Trigonal Cs2SeO3 from first principles

Cs2SeO3 was derived from Cs2TeO3 (P321) by replacing Te by S, then replacing S by Se.

How was it computed?
The geometry is from HSE06 (VASP, 520 eV cutoff) under symmetry constraints. Single-point runs followed with r2SCAN-L (VASP). Values from r2SCAN (VASP) and the machine-learned potential SevenNet-l3i5 follow a separate relaxation.

Computing times, on virtual CPUs of a shared AMD EPYC server
Method | k-points | One run
HSE06 (VASP) | 3×3×2 | 4.9 min on 12 CPUs
r2SCAN (VASP) | 5×5×4 | 3.5 min on 4 CPUs
r2SCAN-L (VASP) | 5×5×4 | 4.9 min on 2 CPUs
r2SCAN+D3(BJ) (VASP) | 5×5×4 | 6.3 min on 2 CPUs
HSE06+BSE (VASP) | 5×5×3 | 31 min on 16 CPUs
SevenNet-l3i5 | n/a | under 1 s on 1 CPU
One run is the wall time to compute the 12-atom cell from scratch, at fixed geometry with those k-points, plus any analysis of its bands, orbitals and charges, which differs between methods. Semilocal runs correct the energies, forces and stresses of HSE06 (VASP) for a coarse k-mesh, and a single run's time leaves them out. The time of a method with +BSE in its name includes its semilocal bands and screening, but not the run whose gap it borrows.

r2SCAN-L is an orbital-free form of r2SCAN, which takes the density's Laplacian in place of the kinetic energy density. r2SCAN-L typically makes a semiconductor's gap 0.8 eV too narrow. The HSE06 k-mesh is coarse, which can put its gap about 0.05 eV off.

What does the calculation predict?
Method | Band gap (eV) | Formation energy (eV/atom) | Volume per atom (Å³) | Bulk modulus (GPa)
HSE06 | 5.53 | −1.491 | 25.66 | n/a
r2SCAN | 4.61 | −1.616 | 25.17 | n/a
SevenNet-l3i5 | n/a | −1.459 | 25.97 | 21
r2SCAN-L | 4.37 | n/a | n/a | n/a

In HSE06 the gap is indirect. Excitons were added by the Bethe-Salpeter equation (HSE06+BSE, in VASP), on PBEsol bands moved rigidly to the gap of HSE06. In tests, such excitons' binding energies lay up to 35% above those of published calculations. The ions are held still. In a polar crystal their screening weakens the real binding, at times severalfold if it is well under 1 eV. The equation's k-mesh and limited bands can put its refractive index 5% off, or 10% near the absorption edge. HSE06's gap is often 1 to 3 eV too narrow in a wide-gap crystal, and about 1 eV in a thin film, which puts the excitons too low by as much, and an index up to 15% too high. In HSE06+BSE, the lowest direct exciton's binding energy is 1.79 eV, the lowest bright exciton's energy is 3.80 eV and the mean refractive index at 589 nm is 1.78. The binding energy counts from the smallest direct gap, and that exciton is bright.

What is known of its stability?
At 0 K, SevenNet-l3i5 finds it unstable, with imaginary vibration at the zone centre (down to 40i cm⁻¹).

Where are the atoms?
The crystal is trigonal (P-3m1). Its primitive cell in extended XYZ format, in Å:
12
Lattice="6.6764 0 0 -3.3382 5.782 0 0 0 7.9772" pbc="T T T"
O 0 2.32 6.158
O 1.329 4.622 6.158
O -1.329 4.622 6.158
O 2.01 1.16 1.819
O 3.338 3.462 1.819
O 4.667 1.16 1.819
Se 0 3.855 5.448
Se 3.338 1.927 2.53
Cs 0 0 0
Cs 0 0 3.989
Cs 0 3.855 1.234
Cs 3.338 1.927 6.743

Se has 3 O at 1.69 Å.